Relaxed structures: NaLiNb2O6

The amount of F in NaLiNb2O6 was varied, by putting it in place of one O atom (site 2 of 2) in cells of 20 and 10 atoms. In each cell the atoms and the lattice relaxed.

F substituting for O (site 2 of 2) in NaLiNb2O6 (R3), 8.33% F, spin-polarized, relaxed in PBEsol (VASP):
20
Lattice="-5.2665 -0.0224 -0.012 -2.6138 4.5668 -0.0069 -0.0356 -3.0503 -9.9515" pbc="T T T"
Li -5.208 -0.121 -9.525
O -1.03 -1.707 -8.559
O -3.346 -0.108 -8.571
O -6.182 1.628 -8.579
Nb -2.628 1.465 -7.78
Nb -2.651 -1.582 -7.189
O -4.307 -1.918 -6.361
O -2.109 0.013 -6.349
O -4.16 1.725 -6.344
Na -5.271 -0.061 -5.453
Li -2.625 1.544 -4.619
O -6.135 1.51 -3.653
O -3.523 3.18 -3.648
O -3.684 -0.121 -3.486
Nb -5.115 3.013 -2.733
Nb -5.303 0.224 -2.436
O -1.64 -0.235 -1.451
O -4.769 1.681 -1.254
F -6.852 3.298 -1.302
Na -2.621 1.512 -0.412

F substituting for O (site 2 of 2) in NaLiNb2O6 (R3), 16.7% F, relaxed in PBEsol (VASP):
10
Lattice="-5.2792 -0.055 -0.0328 -2.688 -4.5878 0.0005 -2.5929 1.4747 5.0008" pbc="T T T"
Li -2.604 -1.648 0.442
O -6.108 -1.629 1.314
O -3.495 0.036 1.338
O -3.687 -3.238 1.508
Nb -5.094 -0.122 2.245
Nb -5.319 -2.918 2.554
O -6.935 -3.377 3.511
O -4.787 -1.452 3.73
F -6.853 0.148 3.673
Na -7.917 -1.642 4.527
